Computed properties of CoAgBi4 (P21/c)

CoAgBi4 was modelled from CoAgAs4 (P21/c; itself made from PdAs2 by substitution) by replacing As by Bi.

PBE: plane-wave DFT (VASP), gave the structure
SevenNet-l3i5: machine-learned potential, relaxed for itself
SCAN: meta-GGA DFT (VASP), at the PBE geometry

Computing times, on virtual CPUs of a shared server
Method | k-points | One run
PBE (VASP) | 5×5×5 | 2.7 min on 4 CPUs
SCAN (VASP) | 5×5×5 | 6.4 min on 12 CPUs
SevenNet-l3i5 | n/a | under 1 s on 1 CPU
One run is the wall time to compute the 12-atom cell from scratch, at fixed geometry with those k-points, plus any analysis of its bands, orbitals and charges, which differs between methods.

The density of states is a broadened average over interpolated bands, and can be 20% or more from the value at the Fermi level itself. The properties listed below are for a state with no moment on Co.

Formation energy (eV/atom): PBE gives 0.143, SevenNet-l3i5 gives 0.097
Volume per atom (Å³): PBE gives 26.41, SevenNet-l3i5 gives 25.85
Bulk modulus (GPa): SevenNet-l3i5 gives 48
Density of states within 0.4 eV of E_F (states/eV per atom): PBE gives 0.67, SCAN gives 0.60

It has no band gap in PBE, and the states at the Fermi level are mainly Co d and Bi p.

At 0 K, SevenNet-l3i5 finds no imaginary vibration at the zone centre. In PBE it is unstable against its elements.

data_CoAgBi4
_symmetry_space_group_name_H-M 'P21/c'
_symmetry_Int_Tables_number 14
_cell_length_a 6.913
_cell_length_b 6.897
_cell_length_c 6.659
_cell_angle_alpha 90
_cell_angle_beta 93.47
_cell_angle_gamma 90
loop_
_atom_site_label
_atom_site_fract_x
_atom_site_fract_y
_atom_site_fract_z
Co1 0.5 0 0.5
Bi1 0.3934 0.3543 0.3494
Bi2 0.8403 0.3665 0.0886
Ag1 0 0 0